Relaxed structures: NbWSe3Te

In NbWSe3Te, every Nb atom was replaced by Zr or Ta. Each began in the structure of NbWSe3Te, and the atoms and the lattice relaxed within its symmetry.

NbWSe3Te (P3m1), relaxed in PBE+D3(BJ) (VASP):
{"group": "P3m1", "cell": {"a": 3.39, "c": 13.002}, "sites": [["Nb", "1a", 0, 0, 0.2635], ["Se", "1a", 0, 0, 0.6178], ["Se", "1a", 0, 0, 0.8711], ["Se", "1b", "1/3", "2/3", 0.3913], ["Te", "1b", "1/3", "2/3", 0.1119], ["W", "1b", "1/3", "2/3", 0.7443]]}

NbWSe3Te (P3m1), relaxed in LDA (GPAW):
{"group": "P3m1", "cell": {"a": 3.355, "c": 13.003}, "sites": [["Nb", "1a", 0, 0, 0.2642], ["Se", "1a", 0, 0, 0.6188], ["Se", "1a", 0, 0, 0.8689], ["Se", "1b", "1/3", "2/3", 0.3905], ["Te", "1b", "1/3", "2/3", 0.114], ["W", "1b", "1/3", "2/3", 0.7437]]}

NbWSe3Te (P3m1), relaxed in r2SCAN+rVV10 (VASP):
{"group": "P3m1", "cell": {"a": 3.432, "c": 13.373}, "sites": [["Nb", "1a", 0, 0, 0.2642], ["Se", "1a", 0, 0, 0.6221], ["Se", "1a", 0, 0, 0.865], ["Se", "1b", "1/3", "2/3", 0.3866], ["Te", "1b", "1/3", "2/3", 0.1184], ["W", "1b", "1/3", "2/3", 0.7435]]}

NbWSe3Te (P3m1), relaxed in vdW-DF (SIESTA):
{"group": "P3m1", "cell": {"a": 3.54, "c": 14.11}, "sites": [["Nb", "1a", 0, 0, 0.2638], ["Se", "1a", 0, 0, 0.6254], ["Se", "1a", 0, 0, 0.8621], ["Se", "1b", "1/3", "2/3", 0.382], ["Te", "1b", "1/3", "2/3", 0.123], ["W", "1b", "1/3", "2/3", 0.7437]]}

ZrWSe3Te (P3m1), relaxed in LDA (GPAW):
{"group": "P3m1", "cell": {"a": 3.391, "c": 13.286}, "sites": [["Se", "1a", 0, 0, 0.6215], ["Se", "1a", 0, 0, 0.8644], ["Se", "1b", "1/3", "2/3", 0.3964], ["Te", "1b", "1/3", "2/3", 0.1063], ["W", "1b", "1/3", "2/3", 0.7429], ["Zr", "1a", 0, 0, 0.2685]]}

ZrWSe3Te (P3m1), relaxed in r2SCAN+rVV10 (VASP):
{"group": "P3m1", "cell": {"a": 3.509, "c": 13.544}, "sites": [["Se", "1a", 0, 0, 0.6256], ["Se", "1a", 0, 0, 0.862], ["Se", "1b", "1/3", "2/3", 0.3898], ["Te", "1b", "1/3", "2/3", 0.1125], ["W", "1b", "1/3", "2/3", 0.7437], ["Zr", "1a", 0, 0, 0.2664]]}

ZrWSe3Te (P3m1), relaxed in vdW-DF (SIESTA):
{"group": "P3m1", "cell": {"a": 3.63, "c": 14.245}, "sites": [["Se", "1a", 0, 0, 0.6283], ["Se", "1a", 0, 0, 0.8592], ["Se", "1b", "1/3", "2/3", 0.3838], ["Te", "1b", "1/3", "2/3", 0.1193], ["W", "1b", "1/3", "2/3", 0.7437], ["Zr", "1a", 0, 0, 0.2657]]}

TaWSe3Te (P3m1), relaxed in PBE+D3(BJ) (VASP):
{"group": "P3m1", "cell": {"a": 3.399, "c": 13.0}, "sites": [["Se", "1a", 0, 0, 0.6186], ["Se", "1a", 0, 0, 0.8715], ["Se", "1b", "1/3", "2/3", 0.3904], ["Ta", "1a", 0, 0, 0.2628], ["Te", "1b", "1/3", "2/3", 0.1118], ["W", "1b", "1/3", "2/3", 0.7449]]}

TaWSe3Te (P3m1), relaxed in r2SCAN+rVV10 (VASP):
{"group": "P3m1", "cell": {"a": 3.436, "c": 13.372}, "sites": [["Se", "1a", 0, 0, 0.6228], ["Se", "1a", 0, 0, 0.8655], ["Se", "1b", "1/3", "2/3", 0.3855], ["Ta", "1a", 0, 0, 0.2635], ["Te", "1b", "1/3", "2/3", 0.1187], ["W", "1b", "1/3", "2/3", 0.744]]}
